Relaxed structures: HfZrTi2S8

In HfZrTi2S8, every Zr atom was replaced by V, Mo or Pt. Each began in the structure of HfZrTi2S8, and the atoms and the lattice relaxed within its symmetry.

HfZrTi2S8 (P3m1), relaxed in r2SCAN+rVV10 (our DFT code):
{"group": "P3m1", "cell": {"a": 3.542, "c": 23.167}, "sites": [["Hf", "1a", 0, 0, 0.7533], ["S", "1b", "1/3", "2/3", 0.0618], ["S", "1b", "1/3", "2/3", 0.3049], ["S", "1b", "1/3", "2/3", 0.5616], ["S", "1b", "1/3", "2/3", 0.8171], ["S", "1c", "2/3", "1/3", 0.1882], ["S", "1c", "2/3", "1/3", 0.4318], ["S", "1c", "2/3", "1/3", 0.6896], ["S", "1c", "2/3", "1/3", 0.9451], ["Ti", "1a", 0, 0, 0.0034], ["Ti", "1a", 0, 0, 0.2465], ["Zr", "1a", 0, 0, 0.4967]]}

HfZrTi2S8 (P3m1), relaxed in SCAN+rVV10 (VASP):
{"group": "P3m1", "cell": {"a": 3.539, "c": 23.053}, "sites": [["Hf", "1a", 0, 0, 0.7531], ["S", "1b", "1/3", "2/3", 0.061], ["S", "1b", "1/3", "2/3", 0.3065], ["S", "1b", "1/3", "2/3", 0.5618], ["S", "1b", "1/3", "2/3", 0.8164], ["S", "1c", "2/3", "1/3", 0.1893], ["S", "1c", "2/3", "1/3", 0.4316], ["S", "1c", "2/3", "1/3", 0.6896], ["S", "1c", "2/3", "1/3", 0.9438], ["Ti", "1a", 0, 0, 0.0022], ["Ti", "1a", 0, 0, 0.2479], ["Zr", "1a", 0, 0, 0.4967]]}

HfVTi2S8 (P3m1), spin-polarized, relaxed in rVV10 (our DFT code) (doubtful: two programs disagree under rVV10):
{"group": "P3m1", "cell": {"a": 3.477, "c": 22.893}, "sites": [["Hf", "1a", 0, 0, 0.7483], ["S", "1b", "1/3", "2/3", 0.065], ["S", "1b", "1/3", "2/3", 0.3133], ["S", "1b", "1/3", "2/3", 0.5559], ["S", "1b", "1/3", "2/3", 0.8156], ["S", "1c", "2/3", "1/3", 0.1903], ["S", "1c", "2/3", "1/3", 0.4368], ["S", "1c", "2/3", "1/3", 0.6811], ["S", "1c", "2/3", "1/3", 0.942], ["Ti", "1a", 0, 0, 0.0035], ["Ti", "1a", 0, 0, 0.2518], ["V", "1a", 0, 0, 0.4964]]}

HfMoTi2S8 (P3m1), unstable to distortion according to a learned potential, relaxed in rVV10 (our DFT code):
{"group": "P3m1", "cell": {"a": 3.467, "c": 23.056}, "sites": [["Hf", "1a", 0, 0, 0.7497], ["Mo", "1a", 0, 0, 0.4963], ["S", "1b", "1/3", "2/3", 0.0647], ["S", "1b", "1/3", "2/3", 0.3119], ["S", "1b", "1/3", "2/3", 0.5601], ["S", "1b", "1/3", "2/3", 0.8165], ["S", "1c", "2/3", "1/3", 0.1893], ["S", "1c", "2/3", "1/3", 0.4326], ["S", "1c", "2/3", "1/3", 0.6826], ["S", "1c", "2/3", "1/3", 0.9422], ["Ti", "1a", 0, 0, 0.0035], ["Ti", "1a", 0, 0, 0.2503]]}

HfPtTi2S8 (P3m1), relaxed in rVV10 (our DFT code):
{"group": "P3m1", "cell": {"a": 3.55, "c": 22.488}, "sites": [["Hf", "1a", 0, 0, 0.7465], ["Pt", "1a", 0, 0, 0.4957], ["S", "1b", "1/3", "2/3", 0.0652], ["S", "1b", "1/3", "2/3", 0.3153], ["S", "1b", "1/3", "2/3", 0.5527], ["S", "1b", "1/3", "2/3", 0.8134], ["S", "1c", "2/3", "1/3", 0.1927], ["S", "1c", "2/3", "1/3", 0.4387], ["S", "1c", "2/3", "1/3", 0.6793], ["S", "1c", "2/3", "1/3", 0.9426], ["Ti", "1a", 0, 0, 0.0039], ["Ti", "1a", 0, 0, 0.2539]]}

HfPtTi2S8 (P3m1), relaxed in LDA (GPAW):
{"group": "P3m1", "cell": {"a": 3.444, "c": 21.32}, "sites": [["Hf", "1a", 0, 0, 0.7457], ["Pt", "1a", 0, 0, 0.4937], ["S", "1b", "1/3", "2/3", 0.0694], ["S", "1b", "1/3", "2/3", 0.3199], ["S", "1b", "1/3", "2/3", 0.5525], ["S", "1b", "1/3", "2/3", 0.816], ["S", "1c", "2/3", "1/3", 0.1912], ["S", "1c", "2/3", "1/3", 0.4353], ["S", "1c", "2/3", "1/3", 0.6752], ["S", "1c", "2/3", "1/3", 0.9409], ["Ti", "1a", 0, 0, 0.005], ["Ti", "1a", 0, 0, 0.2551]]}

HfVTi2S8 (P3m1), held on the lattice of HfZrTi2S8, spin-polarized, relaxed in r2SCAN+rVV10 (our DFT code):
{"group": "P3m1", "cell": {"a": 3.542, "c": 23.167}, "sites": [["Hf", "1a", 0, 0, 0.7477], ["S", "1b", "1/3", "2/3", 0.0623], ["S", "1b", "1/3", "2/3", 0.311], ["S", "1b", "1/3", "2/3", 0.5525], ["S", "1b", "1/3", "2/3", 0.8116], ["S", "1c", "2/3", "1/3", 0.194], ["S", "1c", "2/3", "1/3", 0.4394], ["S", "1c", "2/3", "1/3", 0.6838], ["S", "1c", "2/3", "1/3", 0.9453], ["Ti", "1a", 0, 0, 0.0038], ["Ti", "1a", 0, 0, 0.2526], ["V", "1a", 0, 0, 0.496]]}

HfVTi2S8 (P3m1), held on the lattice of HfZrTi2S8, spin-polarized, relaxed in rVV10 (our DFT code):
{"group": "P3m1", "cell": {"a": 3.575, "c": 23.059}, "sites": [["Hf", "1a", 0, 0, 0.7479], ["S", "1b", "1/3", "2/3", 0.0634], ["S", "1b", "1/3", "2/3", 0.3117], ["S", "1b", "1/3", "2/3", 0.5534], ["S", "1b", "1/3", "2/3", 0.813], ["S", "1c", "2/3", "1/3", 0.1928], ["S", "1c", "2/3", "1/3", 0.4384], ["S", "1c", "2/3", "1/3", 0.6829], ["S", "1c", "2/3", "1/3", 0.9444], ["Ti", "1a", 0, 0, 0.0039], ["Ti", "1a", 0, 0, 0.2523], ["V", "1a", 0, 0, 0.4959]]}
